Relaxed structures: GeTiO4

In GeTiO4, every Ge atom was replaced by C, Zr or Sn. Each began in the structure of GeTiO4, and the atoms and the lattice relaxed within its symmetry.

GeTiO4 (F-43m), relaxed in AM05 (Quantum ESPRESSO):
{"group": "F-43m", "cell": {"a": 8.172}, "sites": [["Ge", "4d", 0.25, 0.25, 0.75], ["O", "16e", 0.1269, 0.1269, 0.6269], ["Ti", "4b", 0, 0, 0.5]]}

CTiO4 (F-43m), relaxed in AM05 (Quantum ESPRESSO):
{"group": "F-43m", "cell": {"a": 7.324}, "sites": [["C", "4d", 0.25, 0.25, 0.75], ["O", "16e", 0.1413, 0.1413, 0.6413], ["Ti", "4b", 0, 0, 0.5]]}

CTiO4 (F-43m), relaxed in r2SCAN (GPAW):
{"group": "F-43m", "cell": {"a": 7.313}, "sites": [["C", "4d", 0.25, 0.25, 0.75], ["O", "16e", 0.1416, 0.1416, 0.6416], ["Ti", "4b", 0, 0, 0.5]]}

CTiO4 (F-43m), relaxed in PBE (CP2K):
{"group": "F-43m", "cell": {"a": 7.37}, "sites": [["C", "4d", 0.25, 0.25, 0.75], ["O", "16e", 0.1413, 0.1413, 0.6413], ["Ti", "4b", 0, 0, 0.5]]}

ZrTiO4 (F-43m), relaxed in PBEsol (VASP) (doubtful):
{"group": "F-43m", "cell": {"a": 8.686}, "sites": [["O", "16e", 0.1202, 0.1202, 0.6202], ["Ti", "4b", 0, 0, 0.5], ["Zr", "4d", 0.25, 0.25, 0.75]]}

ZrTiO4 (F-43m), relaxed in AM05 (Quantum ESPRESSO):
{"group": "F-43m", "cell": {"a": 8.691}, "sites": [["O", "16e", 0.1202, 0.1202, 0.6202], ["Ti", "4b", 0, 0, 0.5], ["Zr", "4d", 0.25, 0.25, 0.75]]}

ZrTiO4 (F-43m), relaxed in r2SCAN (GPAW):
{"group": "F-43m", "cell": {"a": 8.68}, "sites": [["O", "16e", 0.1205, 0.1205, 0.6205], ["Ti", "4b", 0, 0, 0.5], ["Zr", "4d", 0.25, 0.25, 0.75]]}

ZrTiO4 (F-43m), relaxed in PBE (CP2K):
{"group": "F-43m", "cell": {"a": 8.754}, "sites": [["O", "16e", 0.1202, 0.1202, 0.6202], ["Ti", "4b", 0, 0, 0.5], ["Zr", "4d", 0.25, 0.25, 0.75]]}

SnTiO4 (F-43m), relaxed in AM05 (Quantum ESPRESSO):
{"group": "F-43m", "cell": {"a": 8.616}, "sites": [["O", "16e", 0.1205, 0.1205, 0.6205], ["Sn", "4d", 0.25, 0.25, 0.75], ["Ti", "4b", 0, 0, 0.5]]}

SnTiO4 (F-43m), relaxed in r2SCAN (GPAW):
{"group": "F-43m", "cell": {"a": 8.589}, "sites": [["O", "16e", 0.121, 0.121, 0.621], ["Sn", "4d", 0.25, 0.25, 0.75], ["Ti", "4b", 0, 0, 0.5]]}

SnTiO4 (F-43m), relaxed in PBE (CP2K):
{"group": "F-43m", "cell": {"a": 8.674}, "sites": [["O", "16e", 0.1205, 0.1205, 0.6205], ["Sn", "4d", 0.25, 0.25, 0.75], ["Ti", "4b", 0, 0, 0.5]]}

ZrTiO4 (F-43m), held on the lattice of GeTiO4, relaxed in PBEsol (VASP) (doubtful):
{"group": "F-43m", "cell": {"a": 8.16}, "sites": [["O", "16e", 0.1202, 0.1202, 0.6202], ["Ti", "4b", 0, 0, 0.5], ["Zr", "4d", 0.25, 0.25, 0.75]]}

ZrTiO4 (F-43m), held on the lattice of GeTiO4, relaxed in AM05 (Quantum ESPRESSO):
{"group": "F-43m", "cell": {"a": 8.172}, "sites": [["O", "16e", 0.1203, 0.1203, 0.6203], ["Ti", "4b", 0, 0, 0.5], ["Zr", "4d", 0.25, 0.25, 0.75]]}

ZrTiO4 (F-43m), held on the lattice of GeTiO4, relaxed in r2SCAN (GPAW):
{"group": "F-43m", "cell": {"a": 8.176}, "sites": [["O", "16e", 0.1207, 0.1207, 0.6207], ["Ti", "4b", 0, 0, 0.5], ["Zr", "4d", 0.25, 0.25, 0.75]]}

ZrTiO4 (F-43m), held on the lattice of GeTiO4, relaxed in PBE (CP2K):
{"group": "F-43m", "cell": {"a": 8.217}, "sites": [["O", "16e", 0.1202, 0.1202, 0.6202], ["Ti", "4b", 0, 0, 0.5], ["Zr", "4d", 0.25, 0.25, 0.75]]}
